Relaxed structures: Ga6As5Sb

The amount of Si in Ga6As5Sb was varied, by putting it in place of one As atom (site 3 of 3) in cells of 24 and 12 atoms. In each cell the atoms and the lattice relaxed.

Ga6As5Sb (R3), relaxed in PBEsol (GPAW):
{"group": "R3", "cell": {"a": 7.03, "c": 20.077}, "sites": [["As", "3a", 0, 0, 0.3734], ["As", "3a", 0, 0, 0.7112], ["As", "9b", 0.0047, 0.3372, 0.2086], ["Ga", "3a", 0, 0, 0.1712], ["Ga", "3a", 0, 0, 0.4973], ["Ga", "3a", 0, 0, 0.8359], ["Ga", "9b", 0.018, 0.337, 0.3319], ["Sb", "3a", 0, 0, 0.0414]]}

Si substituting for As (site 3 of 3) in Ga6As5Sb (R3), 10% Si, relaxed in r2SCAN (VASP):
24
Lattice="-6.9829 0 0 3.4915 -6.0474 0 3.4915 -2.0158 13.4113" pbc="T T T"
Ga -4.699 -3.922 0.045
Ga -1.237 -2.108 0.045
Ga -4.538 -0.017 0.045
As -1.138 -6.078 2.498
As 2.341 -3.994 2.498
As -1.203 -2.023 2.498
Ga 3.491 -6.047 3.302
Ga 0 -4.032 3.261
Ga -3.491 -2.016 3.467
As 3.491 -6.047 5.81
Sb 0 -4.032 5.872
Si -3.491 -2.016 5.868
Ga -1.219 -6.195 6.741
Ga 2.483 -4.006 6.741
Ga -1.264 -1.894 6.741
As -1.197 -6.044 9.201
As 2.341 -4.062 9.201
As -1.144 -1.989 9.201
Ga 0 -4.032 10.027
Ga -3.491 -2.016 9.954
Ga 3.491 -6.047 10.113
As 0 -4.032 12.523
As 3.491 -6.047 12.59
Sb -3.491 -2.016 12.559

Si substituting for As (site 3 of 3) in Ga6As5Sb (R3), 10% Si, relaxed in PBEsol (GPAW):
24
Lattice="-7.0014 0 0 3.5007 -6.0634 0 3.5007 -2.0211 13.4468" pbc="T T T"
Ga -4.706 -3.94 0.044
Ga -1.236 -2.106 0.044
Ga -4.56 -0.017 0.044
As -1.143 -6.094 2.506
As 2.348 -4.006 2.506
As -1.206 -2.027 2.506
Ga 3.501 -6.063 3.312
Ga 0 -4.042 3.277
Ga -3.501 -2.021 3.474
As 3.501 -6.063 5.821
Sb 0 -4.042 5.888
Si -3.501 -2.021 5.886
Ga -1.221 -6.201 6.754
Ga 2.48 -4.02 6.754
Ga -1.259 -1.906 6.754
As -1.201 -6.058 9.226
As 2.346 -4.074 9.226
As -1.145 -1.995 9.226
Ga -3.501 -2.021 9.981
Ga 3.501 -6.063 10.144
Ga 0 -4.042 10.053
As 3.501 -6.063 12.626
As 0 -4.042 12.553
Sb -3.501 -2.021 12.588

Si substituting for As (site 3 of 3) in Ga6As5Sb (R3), 20% Si, relaxed in r2SCAN (VASP) (doubtful):
12
Lattice="-6.9691 0 0 3.4845 -6.0354 0 3.4845 2.0118 6.7078" pbc="T T T"
Ga -1.007 -6.005 0.037
Ga 2.22 -3.905 0.037
Ga -1.213 -2.161 0.037
As 2.345 -3.989 2.493
As -1.202 -2.01 2.493
As -4.627 -0.036 2.493
Ga 0 -4.024 3.25
Ga 0 0 3.316
Ga 3.485 -2.012 3.462
As 0 0 5.821
Sb 0 -4.024 5.869
Si 3.485 -2.012 5.866

Si substituting for As (site 3 of 3) in Ga6As5Sb (R3), 20% Si, relaxed in PBEsol (GPAW):
12
Lattice="-6.9871 0 0 3.4936 -6.051 0 3.4936 2.017 6.7277" pbc="T T T"
Ga -1.022 -6.023 0.036
Ga 2.234 -3.925 0.036
Ga -1.212 -2.154 0.036
As 2.353 -4.002 2.502
As -1.204 -2.012 2.502
As -4.642 -0.037 2.502
Ga 0 -4.034 3.264
Ga 0 0 3.331
Ga 3.494 -2.017 3.469
As 0 0 5.838
Sb 0 -4.034 5.883
Si 3.494 -2.017 5.883
